Relaxed structures: TaWS4

In TaWS4, a fraction x of the W atoms was replaced by Mo. Every composition used one cell of 12 atoms with 2 of these sites, and the atoms and the lattice relaxed.

TaWS4 (P1), relaxed in r2SCAN+D3(BJ):
12
Lattice="-6.1428 -1.6275 0.0849 0.0022 6.5017 0.0003 0.7951 -3.2508 -5.5849" pbc="T T T"
W 0.782 0 -5.568
W 0.783 3.251 -5.568
S -1.023 0 -3.966
S -1.022 3.251 -3.965
S -4.078 -1.628 -3.44
S -4.077 1.623 -3.44
Ta 0.39 -1.625 -2.818
Ta 0.391 1.625 -2.818
S -1.397 1.626 -1.125
S -1.396 4.877 -1.125
S -4.511 -0.003 -0.609
S -4.51 3.248 -0.608

TaWS4 (P1), relaxed in rVV10:
12
Lattice="-6.1821 -1.6499 0.0934 0.0027 6.5897 0.0005 0.8067 -3.2949 -5.6607" pbc="T T T"
W 0.795 0 -5.647
W 0.796 3.295 -5.647
S -1.038 0 -4.019
S -1.036 3.295 -4.019
S -4.087 -1.65 -3.478
S -4.086 1.644 -3.478
Ta 0.395 -1.648 -2.852
Ta 0.396 1.647 -2.852
S -1.421 1.648 -1.142
S -1.42 4.943 -1.142
S -4.522 -0.003 -0.609
S -4.521 3.292 -0.609

TaWS4 (P1), relaxed in HSE06+D3(BJ):
12
Lattice="-5.9017 -1.604 0.1098 0.0019 6.4087 0.001 0.7879 -3.205 -5.5079" pbc="T T T"
W 0.775 -0.001 -5.486
W 0.776 3.204 -5.485
S -1.032 0 -3.915
S -1.031 3.204 -3.915
S -3.839 -1.605 -3.361
S -3.838 1.6 -3.361
Ta 0.388 -1.603 -2.785
Ta 0.389 1.602 -2.785
S -1.394 1.603 -1.112
S -1.393 4.807 -1.111
S -4.274 -0.002 -0.571
S -4.273 3.202 -0.57

Ta2MoWS8 (P1), relaxed in rVV10:
12
Lattice="-6.1683 -1.6519 0.0953 0.0031 6.596 0.0006 0.8064 -3.2981 -5.664" pbc="T T T"
Mo 0.795 0 -5.655
W 0.797 3.298 -5.655
S -1.034 0 -4.016
S -1.032 3.299 -4.022
S -4.079 -1.652 -3.474
S -4.076 1.645 -3.48
Ta 0.395 -1.647 -2.85
Ta 0.396 1.647 -2.85
S -1.42 1.643 -1.143
S -1.418 4.954 -1.143
S -4.509 -0.01 -0.61
S -4.507 3.301 -0.609

Ta2MoWS8 (P1), relaxed in HSE06+D3(BJ):
12
Lattice="-5.9018 -1.6079 0.1072 0.0054 6.4113 -0.0004 0.7833 -3.2046 -5.506" pbc="T T T"
W 0.771 3.205 -5.45
S -1.002 0.001 -3.912
S -1.065 3.209 -3.915
S -3.873 -1.607 -3.37
S -3.804 1.595 -3.354
Ta 0.389 1.649 -2.786
Ta 0.393 4.765 -2.789
S -1.389 1.579 -1.109
S -1.385 4.834 -1.111
S -4.281 -0.03 -0.574
S -4.276 3.223 -0.574
Mo -0.007 3.207 -0.015

TaMoS4 (P1), relaxed in r2SCAN+D3(BJ):
12
Lattice="-6.1155 -1.6312 0.0884 0.0027 6.515 0.0022 0.7948 -3.2591 -5.5925" pbc="T T T"
Mo 0.784 -0.002 -5.583
Mo 0.785 3.256 -5.582
S -1.017 -0.001 -3.965
S -1.015 3.257 -3.964
S -4.059 -1.633 -3.438
S -4.057 1.625 -3.437
Ta 0.389 -1.63 -2.816
Ta 0.391 1.628 -2.815
S -1.395 1.629 -1.127
S -1.394 4.887 -1.126
S -4.485 -0.003 -0.609
S -4.484 3.255 -0.608

TaMoS4 (P1), relaxed in rVV10:
12
Lattice="-6.1567 -1.6537 0.097 0.0038 6.601 0.0008 0.806 -3.3007 -5.667" pbc="T T T"
Mo 0.794 -3.301 -5.663
Mo 0.796 0 -5.662
S -1.031 0.001 -4.019
S -1.029 3.301 -4.019
S -4.07 -1.655 -3.477
S -4.068 1.646 -3.476
Ta 0.394 -1.65 -2.847
Ta 0.396 1.65 -2.847
S -1.419 1.651 -1.145
S -1.417 4.951 -1.145
S -4.498 -0.004 -0.61
S -4.496 3.296 -0.61

TaMoS4 (P1), relaxed in HSE06+D3(BJ):
12
Lattice="-5.8832 -1.6052 0.1103 0.0025 6.4116 0.0003 0.7855 -3.2057 -5.5059" pbc="T T T"
Mo 0.775 0 -5.493
Mo 0.776 3.206 -5.493
S -1.025 0.001 -3.914
S -1.024 3.206 -3.914
S -3.83 -1.606 -3.362
S -3.829 1.6 -3.362
Ta 0.386 -1.603 -2.778
Ta 0.388 1.603 -2.778
S -1.391 1.603 -1.108
S -1.39 4.809 -1.108
S -4.26 -0.003 -0.568
S -4.259 3.203 -0.568
